Relaxed structures: InSb5Se4Te5

One point defect at a time was put into a sheet of InSb5Se4Te5: Sb-on-Se antisite (site 1 of 4); In-on-Te antisite (site 3 of 5). The perfect cell has 30 atoms. Its lattice was held, and the atoms relaxed.

A sheet of InSb5Se4Te5, relaxed in r2SCAN:
30
Lattice="11.1337 0.0324 0 -1.5694 8.147 0 0 0 20.4172" pbc="T T F"
Te 9.435 1.818 6.434
Te 8.651 5.892 6.434
Te 2.374 0.456 6.753
Te 1.589 4.529 6.753
Se 5.5 3.172 6.874
Se 4.715 7.245 6.874
In 0.58 2.224 8.234
Sb 7.857 3.625 8.15
In -0.205 6.298 8.234
Sb 7.072 7.699 8.15
Sb 4.741 0.911 8.417
Sb 3.956 4.984 8.417
Se 0.163 0.033 9.966
Se -0.622 4.107 9.966
Te 7.217 1.391 10.271
Se 3.29 2.746 10.319
Te 6.432 5.464 10.271
Se 2.505 6.819 10.319
Sb 2.395 0.464 12.061
Sb 9.692 1.866 12.136
Sb 5.478 3.17 12.126
Sb 1.611 4.538 12.061
Sb 8.907 5.939 12.136
Sb 4.694 7.244 12.126
Se 0.891 2.282 13.572
Se 0.107 6.356 13.572
Te 8.166 3.685 13.811
Te 7.381 7.759 13.811
Te 4.664 0.898 13.9
Te 3.88 4.972 13.9

A sheet of InSb5Se4Te5, relaxed in PBEsol:
30
Lattice="10.8901 -0.0011 0 -1.5594 8.0951 0 0 0 20.4172" pbc="T T F"
Te 9.346 1.804 6.562
Te 8.566 5.851 6.562
Te 2.278 0.435 6.728
Te 1.498 4.482 6.728
Se 5.39 3.139 6.855
Se 4.61 7.187 6.855
Sb 7.727 3.588 8.208
Sb 6.947 7.636 8.208
Sb 4.627 0.888 8.361
In 0.748 2.24 8.396
Sb 3.847 4.936 8.361
In -0.031 6.288 8.396
Se 0.078 0.016 10.082
Se -0.701 4.064 10.082
Se 3.073 2.692 10.194
Se 2.294 6.739 10.194
Te 7.017 1.352 10.256
Te 6.237 5.4 10.256
Sb 2.323 0.449 11.979
Sb 1.544 4.497 11.979
Sb 9.461 1.821 12.055
Sb 8.682 5.868 12.055
Sb 5.4 3.142 12.162
Sb 4.621 7.19 12.162
Se 0.849 2.26 13.528
Se 0.069 6.307 13.528
Te 7.89 3.62 13.771
Te 7.11 7.667 13.771
Te 4.565 0.879 13.886
Te 3.785 4.927 13.886

A neutral Sb-on-Se antisite (site 1 of 4) in a sheet of InSb5Se4Te5, 30-atom cell, relaxed in r2SCAN:
30
Lattice="11.1337 0.0324 0 -1.5694 8.147 0 0 0 20.4172" pbc="T T F"
Te 9.624 1.82 6.542
Te 8.756 5.926 6.511
Te 2.344 0.457 6.749
Te 1.557 4.551 6.745
Se 5.59 3.117 6.752
Se 4.752 7.287 6.829
Sb 7.849 3.601 8.035
Sb 7.113 7.716 8.155
Sb 4.808 0.911 8.313
In 0.8 2.271 8.429
Sb 3.877 5.021 8.407
In -0.058 6.341 8.396
Se -0.633 4.124 10.074
Se 2.461 6.78 10.055
Se -1.464 8.13 10.058
Te 7.165 1.4 10.218
Se 3.128 2.766 10.183
Te 6.424 5.438 10.247
Sb 8.86 5.934 12.031
Sb 4.72 7.252 12.039
Sb 1.569 4.491 12.063
Sb 2.324 0.466 12.153
Sb 9.682 1.859 12.22
Sb 5.501 3.174 12.15
Se 0.069 6.372 13.547
Te 7.217 7.705 13.746
Te 8.027 3.66 13.781
Te 4.699 0.882 13.874
Sb 0.863 2.287 13.889
Te 3.924 4.995 13.857

A neutral Sb-on-Se antisite (site 1 of 4) in a sheet of InSb5Se4Te5, 30-atom cell, relaxed in PBEsol:
30
Lattice="10.8901 -0.0011 0 -1.5594 8.0951 0 0 0 20.4172" pbc="T T F"
Te 9.408 1.788 6.564
Te 8.6 5.874 6.564
Te 2.262 0.432 6.74
Te 1.484 4.499 6.726
Se 5.407 3.134 6.815
Se 4.623 7.189 6.845
Sb 7.709 3.582 8.123
Sb 6.956 7.643 8.2
Sb 3.837 4.946 8.35
Sb 4.642 0.865 8.377
In 0.785 2.256 8.43
In -0.018 6.296 8.441
Se -0.71 4.069 10.097
Se 2.329 6.743 10.092
Se -1.499 8.093 10.095
Te 7.016 1.373 10.214
Se 3.057 2.693 10.173
Te 6.261 5.387 10.224
Sb 1.507 4.462 12.04
Sb 8.679 5.862 12.019
Sb 2.277 0.473 12.051
Sb 9.482 1.813 12.134
Sb 5.383 3.139 12.127
Sb 4.599 7.195 12.052
Se 0.072 6.321 13.529
Te 7.037 7.64 13.727
Te 4.587 0.866 13.843
Te 7.852 3.603 13.752
Te 3.81 4.952 13.838
Sb 0.857 2.27 13.864

A neutral In-on-Te antisite (site 3 of 5) in a sheet of InSb5Se4Te5, 30-atom cell, relaxed in r2SCAN:
30
Lattice="11.1337 0.0324 0 -1.5694 8.147 0 0 0 20.4172" pbc="T T F"
Te 9.488 1.882 6.52
Te 1.648 4.633 6.502
Te 2.285 0.549 6.617
Te 8.867 5.855 6.611
Se 4.922 7.174 6.637
Se 5.552 3.252 6.812
Sb 4.048 5.058 8.017
Sb 7.175 7.694 8.002
In 0.785 2.415 8.23
Sb 4.599 1.048 8.297
In 0.127 6.384 8.342
Sb 7.985 3.677 8.391
Se 3.109 2.624 9.944
Se -0.69 4.022 9.963
Se 0.167 0.031 10.138
Se 2.251 6.864 10.09
Te 7.17 1.312 10.304
Te 6.321 5.497 10.369
Sb 2.535 0.391 11.682
Sb 5.767 3.136 12.02
Sb 8.815 6.013 11.972
Sb 9.771 1.888 12.078
Sb 1.631 4.542 12.317
Sb 4.603 7.51 12.523
Se 0.148 6.404 13.508
Se 0.836 2.379 13.611
Te 8.057 3.667 13.718
Te 7.296 7.758 13.784
Te 3.839 5.113 14.108
In 2.437 7.96 14.938

A neutral In-on-Te antisite (site 3 of 5) in a sheet of InSb5Se4Te5, 30-atom cell, relaxed in PBEsol:
30
Lattice="10.8901 -0.0011 0 -1.5594 8.0951 0 0 0 20.4172" pbc="T T F"
Te 9.336 1.882 6.578
Te 1.552 4.519 6.605
Te 8.632 5.83 6.605
Te 2.28 0.491 6.672
Se 4.664 7.221 6.823
Se 5.446 3.188 6.857
Sb 3.863 4.977 8.224
Sb 7.055 7.679 8.161
Sb 4.621 0.91 8.312
In 0.773 2.319 8.346
Sb 7.736 3.654 8.326
In 0.08 6.319 8.387
Se 0.132 0.06 10.082
Se 3.082 2.731 10.105
Se -0.693 4.053 10.089
Se 2.275 6.748 10.107
Te 7.052 1.326 10.253
Te 6.152 5.476 10.332
Sb 2.46 0.478 11.82
Sb 9.514 1.829 12.032
Sb 5.468 3.124 12
Sb 1.566 4.495 11.99
Sb 8.63 5.912 11.974
Sb 4.467 7.435 12.32
Se 0.963 2.238 13.465
Se 0.114 6.387 13.46
Te 7.873 3.632 13.682
Te 7.04 7.692 13.742
Te 3.809 5.017 13.87
In 2.349 7.836 14.825
